La2Ga2AlAs5 (I-4m2)

This crystal was built from In2Ga2AlSb5 (I-4m2; itself made from GaSb by substitution) by replacing Sb by As, then replacing In by La.

How was it computed?
We optimised the atoms and lattice with plane-wave r2SCAN, keeping the symmetry. For comparison we relaxed it with the hybrid HSE06, PBEsol and the machine-learned potential PET-OMAD-S.

Computing times, on virtual CPUs of a shared Intel Xeon server
Method | k-points | One run
r2SCAN | 8×8×8 | 2.6 min on 2 CPUs
PBEsol | 8×8×8 | 2.5 min on 1 CPU
HSE06 | 8×8×8 | 94 s on 16 CPUs
HISS | 8×8×8 | 1.9 min on 16 CPUs
PET-OMAD-S | n/a | under 1 s on 1 CPU
One run is the wall time to compute the 10-atom cell from scratch, at fixed geometry with those k-points, plus any analysis of its bands, orbitals and charges, which differs between methods.

A machine-learned potential finds that this structure, once disturbed, distorts and gains at least 169 meV per atom. The density of states is a broadened average over interpolated bands, and can be 20% or more from the value at the Fermi level itself.

Where are the atoms?
The crystal is tetragonal (I-4m2). Its primitive cell in fractional coordinates:
a, b, c = 4.226, 4.226, 16.376 Å; α, β, γ = 97.41°, 82.59°, 90°
Al 0.5 0.5 0
Ga 0.708 0.292 0.5841
Ga 0.292 0.708 0.4159
La 0.896 0.104 0.2081
La 0.104 0.896 0.7919
As 0.75 0.75 0.5
As 0.334 0.166 0.332
As 0.958 0.542 0.084
As 0.542 0.958 0.916
As 0.166 0.334 0.668

What does the calculation predict?
Property | Method and value
Band gap (eV) | r2SCAN gives 0.18, HSE06 gives 0.46, PBEsol gives 0.00
Formation energy (eV/atom) | r2SCAN gives −0.648, HSE06 gives −0.638, PBEsol gives −0.429, PET-OMAD-S gives −0.475
Volume per atom (Å³) | r2SCAN gives 28.76, HSE06 gives 28.88, PBEsol gives 28.25, PET-OMAD-S gives 28.16
Density of states at E_F (states/eV per atom) | PBEsol gives 0.16
Highest phonon at Γ (cm⁻¹) | r2SCAN gives 333, PBEsol gives 325, PET-OMAD-S gives 332

The r2SCAN gap is so narrow that the bands may be crossed or inverted.

What is known of its stability?
At 0 K, r2SCAN finds it unstable, with imaginary vibration at the zone centre (down to 36i cm⁻¹).